Ga4Al3InAs6Bi2 (Cm)

Ga4Al3InAs6Bi2 was modelled from Ga2Al2As3Sb (Cmm2; itself made from AlAs by substitution) by replacing 25% of the Al by In in an ordered pattern, then replacing Sb by Bi.

The geometry is from HSE06 (VASP, 450 eV cutoff) under symmetry constraints. Values from r2SCAN (VASP) and the machine-learned potential PET-OMAD-S follow a separate relaxation.

Computing times, on virtual CPUs of a shared Intel Xeon server
Method | k-points | One run
HSE06 (VASP) | 2×2×2 | not given
r2SCAN (VASP) | 4×4×4 | not given
TASK (GPAW) | 4×4×4 | 4.9 min on 6 CPUs
HSE12 (VASP) | 2×2×2 | not given
PET-OMAD-S | n/a | under 1 s on 1 CPU
One run is the wall time to compute the 16-atom cell from scratch, at fixed geometry with those k-points, plus any analysis of its bands, orbitals and charges, which differs between methods. Semilocal runs correct the energies, forces and stresses of HSE06 (VASP) and HSE12 (VASP) for a coarse k-mesh, and a single run's time leaves them out.

Spin-orbit coupling is left out of the properties listed below, though the crystal holds Bi. The HSE06 k-mesh is coarse, which can put its gap about 0.05 eV off.

data_Ga4Al3InAs6Bi2
_symmetry_space_group_name_H-M 'Cm'
_symmetry_Int_Tables_number 8
_cell_length_a 14.441
_cell_length_b 8.349
_cell_length_c 8.346
_cell_angle_alpha 90
_cell_angle_beta 125.11
_cell_angle_gamma 90
loop_
_atom_site_label
_atom_site_fract_x
_atom_site_fract_y
_atom_site_fract_z
In1 0.5048 0 0.2427
Al1 0.0053 0 0.743
Al2 0.5069 0 0.7703
Al3 0.0062 0 0.2696
Ga1 0.2446 0.2403 0.7434
Ga2 0.2446 0.2597 0.2436
As1 0.1289 0.2407 0.3787
As2 0.1243 0.2495 0.874
As3 0.3695 0 0.8598
As4 0.8742 0 0.3747
Bi1 0.8763 0 0.8776
Bi2 0.3722 0 0.3829

At 0 K, PET-OMAD-S finds no imaginary vibration at the zone centre.

Band gap (eV): HSE06 gives 0.50, r2SCAN gives 0.20
Formation energy (eV/atom): HSE06 gives −0.339, r2SCAN gives −0.324, PET-OMAD-S gives −0.181
Volume per atom (Å³): HSE06 gives 25.72, r2SCAN gives 25.60, PET-OMAD-S gives 25.53
Bulk modulus (GPa): PET-OMAD-S gives 55

In HSE06 the gap is direct; the valence edge is mainly As p and Bi p; the conduction edge is mainly As s and Ga s.